Relaxed structures: GeSi6

Biaxial strain was applied to GeSi6 in the (0001) plane. Positive strain is tensile. Indices refer to the conventional cell of the ordered crystal (R3m). On the cubic axes of the simpler crystal in which Si and Ge aren't told apart, (0001) is of the type {111}. The atoms and the rest of the lattice relaxed, so that the only stress is the imposed one.

GeSi6 (R3m), relaxed in PBEsol (VASP):
{"group": "R3m", "cell": {"a": 3.865, "c": 66.224}, "sites": [["Ge", "3a", 0, 0, 0.214], ["Ge", "3a", 0, 0, 0.6431], ["Si", "3a", 0, 0, 0.0716], ["Si", "3a", 0, 0, 0.1072], ["Si", "3a", 0, 0, 0.2502], ["Si", "3a", 0, 0, 0.3577], ["Si", "3a", 0, 0, 0.3932], ["Si", "3a", 0, 0, 0.4995], ["Si", "3a", 0, 0, 0.5349], ["Si", "3a", 0, 0, 0.6794], ["Si", "3a", 0, 0, 0.7855], ["Si", "3a", 0, 0, 0.8211], ["Si", "3a", 0, 0, 0.9286], ["Si", "3a", 0, 0, 0.964]]}

GeSi6 (R3m), relaxed in LDA (SIESTA):
{"group": "R3m", "cell": {"a": 3.853, "c": 66.026}, "sites": [["Ge", "3a", 0, 0, 0.214], ["Ge", "3a", 0, 0, 0.6431], ["Si", "3a", 0, 0, 0.0716], ["Si", "3a", 0, 0, 0.1072], ["Si", "3a", 0, 0, 0.2503], ["Si", "3a", 0, 0, 0.3577], ["Si", "3a", 0, 0, 0.3933], ["Si", "3a", 0, 0, 0.4994], ["Si", "3a", 0, 0, 0.5349], ["Si", "3a", 0, 0, 0.6794], ["Si", "3a", 0, 0, 0.7855], ["Si", "3a", 0, 0, 0.8211], ["Si", "3a", 0, 0, 0.9285], ["Si", "3a", 0, 0, 0.964]]}

GeSi6 (R3m), +1% biaxial strain in the (0001) plane, relaxed in PBEsol (VASP):
{"group": "R3m", "cell": {"a": 3.905, "c": 65.929}, "sites": [["Ge", "3a", 0, 0, 0.357], ["Ge", "3a", 0, 0, 0.7861], ["Si", "3a", 0, 0, 0.0359], ["Si", "3a", 0, 0, 0.0716], ["Si", "3a", 0, 0, 0.1789], ["Si", "3a", 0, 0, 0.2146], ["Si", "3a", 0, 0, 0.3206], ["Si", "3a", 0, 0, 0.465], ["Si", "3a", 0, 0, 0.5007], ["Si", "3a", 0, 0, 0.6067], ["Si", "3a", 0, 0, 0.6424], ["Si", "3a", 0, 0, 0.7497], ["Si", "3a", 0, 0, 0.8928], ["Si", "3a", 0, 0, 0.9285]]}

GeSi6 (R3m), +1% biaxial strain in the (0001) plane, relaxed in LDA (SIESTA):
{"group": "R3m", "cell": {"a": 3.892, "c": 65.747}, "sites": [["Ge", "3a", 0, 0, 0.2139], ["Ge", "3a", 0, 0, 0.643], ["Si", "3a", 0, 0, 0.0715], ["Si", "3a", 0, 0, 0.1072], ["Si", "3a", 0, 0, 0.2503], ["Si", "3a", 0, 0, 0.3576], ["Si", "3a", 0, 0, 0.3933], ["Si", "3a", 0, 0, 0.4993], ["Si", "3a", 0, 0, 0.5349], ["Si", "3a", 0, 0, 0.6795], ["Si", "3a", 0, 0, 0.7854], ["Si", "3a", 0, 0, 0.8211], ["Si", "3a", 0, 0, 0.9284], ["Si", "3a", 0, 0, 0.964]]}

GeSi6 (R3m), +2% biaxial strain in the (0001) plane, other dimensions held, relaxed in PBEsol (VASP):
{"group": "R3m", "cell": {"a": 3.943, "c": 66.197}, "sites": [["Ge", "3a", 0, 0, 0.2139], ["Ge", "3a", 0, 0, 0.643], ["Si", "3a", 0, 0, 0.0715], ["Si", "3a", 0, 0, 0.1073], ["Si", "3a", 0, 0, 0.2504], ["Si", "3a", 0, 0, 0.3576], ["Si", "3a", 0, 0, 0.3934], ["Si", "3a", 0, 0, 0.4993], ["Si", "3a", 0, 0, 0.535], ["Si", "3a", 0, 0, 0.6795], ["Si", "3a", 0, 0, 0.7854], ["Si", "3a", 0, 0, 0.8212], ["Si", "3a", 0, 0, 0.9284], ["Si", "3a", 0, 0, 0.9641]]}

GeSi6 (R3m), +2% biaxial strain in the (0001) plane, other dimensions held, relaxed in LDA (SIESTA):
{"group": "R3m", "cell": {"a": 3.93, "c": 66.03}, "sites": [["Ge", "3a", 0, 0, 0.2139], ["Ge", "3a", 0, 0, 0.643], ["Si", "3a", 0, 0, 0.0715], ["Si", "3a", 0, 0, 0.1073], ["Si", "3a", 0, 0, 0.2504], ["Si", "3a", 0, 0, 0.3576], ["Si", "3a", 0, 0, 0.3934], ["Si", "3a", 0, 0, 0.4993], ["Si", "3a", 0, 0, 0.535], ["Si", "3a", 0, 0, 0.6795], ["Si", "3a", 0, 0, 0.7854], ["Si", "3a", 0, 0, 0.8212], ["Si", "3a", 0, 0, 0.9284], ["Si", "3a", 0, 0, 0.9641]]}
